Relaxed structures: MgZnO2

A uniaxial stress strained MgZnO2 along [010]. Positive strain is tensile. Indices refer to the conventional cell of the ordered crystal (Pmn21). On the hexagonal axes of the simpler crystal in which Mg and Zn aren't told apart, [010] is of the type <10-10>. The atoms and the rest of the lattice relaxed, so that the only stress is the imposed one.

MgZnO2 (Pmn21), -1% uniaxial strain along [010], relaxed in PBE (VASP):
{"group": "Pmn2_1", "cell": {"a": 3.315, "b": 5.617, "c": 5.257}, "sites": [["Mg", "2a", 0, 0.4175, 0.4986], ["O", "2a", 0, 0.0827, 0.6186], ["O", "2a", 0, 0.4248, 0.1195], ["Zn", "2a", 0, 0.086, 0.0028]]}

MgZnO2 (Pmn21), -2% uniaxial strain along [010], relaxed in PBE (VASP):
{"group": "Pmn2_1", "cell": {"a": 3.329, "b": 5.56, "c": 5.271}, "sites": [["Mg", "2a", 0, 0.4183, 0.498], ["O", "2a", 0, 0.0812, 0.6192], ["O", "2a", 0, 0.4264, 0.1201], ["Zn", "2a", 0, 0.0853, 0.0021]]}

MgZnO2 (Pmn21), -3% uniaxial strain along [010], relaxed in PBE (VASP):
{"group": "Pmn2_1", "cell": {"a": 3.344, "b": 5.503, "c": 5.283}, "sites": [["Mg", "2a", 0, 0.4191, 0.4976], ["O", "2a", 0, 0.0794, 0.6197], ["O", "2a", 0, 0.4282, 0.1208], ["Zn", "2a", 0, 0.0845, 0.0014]]}

MgZnO2 (Pmn21), -3% uniaxial strain along [010], other dimensions held, relaxed in PBE (VASP):
{"group": "Pmn2_1", "cell": {"a": 3.302, "b": 5.503, "c": 5.243}, "sites": [["Mg", "2a", 0, 0.4183, 0.4977], ["O", "2a", 0, 0.0807, 0.6195], ["O", "2a", 0, 0.4272, 0.1208], ["Zn", "2a", 0, 0.0855, 0.0014]]}
